Computed properties of In4Al2Sb2PN3 (Pm)

In4Al2Sb2PN3 was built from Ga4Al2P3As3 (Pm; itself made from GaP by substitution) by replacing As by N, then replacing 66.7% of the P by Sb in an ordered pattern, then replacing Ga by In.

How was it computed?
The DFT code relaxed the cell in PBEsol, with the DFT code's soft PAW datasets, plane waves to 420 eV, Gaussian smearing of 0.1 eV. A copy was also relaxed with the machine-learned potential MACE-MPA-0.

Computing times, on virtual CPUs of a shared Intel Xeon (Granite Rapids) server
Method | k-points | One run
PBEsol | 5×10×4 | 4.4 min on 1 CPU
r2SCAN+SOC | 5×10×4 | 17 min on 2 CPUs
MACE-MPA-0 | n/a | under 1 s on 1 CPU
One run is the wall time to compute the 12-atom cell from scratch, at fixed geometry with those k-points, plus any analysis of its bands, orbitals and charges, which differs between methods.

An atom moved by 1.0 Å as the cell relaxed, so its bonds may not be those that it was built with. The cell's proportions changed by 49% as it relaxed. The density of states is a broadened average over interpolated bands, and can be 20% or more from the value at the Fermi level itself. The formation energy's elemental references include orthorhombic P.

What does the calculation predict?
Property | PBEsol | MACE-MPA-0
Formation energy (eV/atom) | −0.187 | −0.197
Volume per atom (Å³) | 20.34 | 21.46
Density of states within 0.4 eV of E_F (states/eV per atom) | 0.15 | n/a

It has no band gap in PBEsol. With 6×13×5 k-points in place of 5×10×4, PBEsol gives a density of states within 0.4 eV of E_F of 0.17 states/eV per atom.

What is known of its stability?
At 0 K, MACE-MPA-0 finds almost no stiffness against one strain.

Where are the atoms?
The crystal is monoclinic, Pm (No. 6), with a = 6.207 Å, b = 3.405 Å, c = 11.685 Å, β = 98.8°. Its sites are Al 1b (0.753, 1/2, 0.3943), 1a (0.337, 0, 0.3785); P 1b (0.299, 1/2, 0.8275); Sb 1a (0.929, 0, 0.2485), 1a (0.610, 0, 0.8585); In 1a (0.104, 0, 0.9887), 1a (0.679, 0, 0.6245), 1b (0.478, 1/2, 0.1436), 1b (0.185, 1/2, 0.6049); N 1b (0.455, 1/2, 0.3406), 1a (0.336, 0, 0.5375), 1b (0.835, 1/2, 0.5529).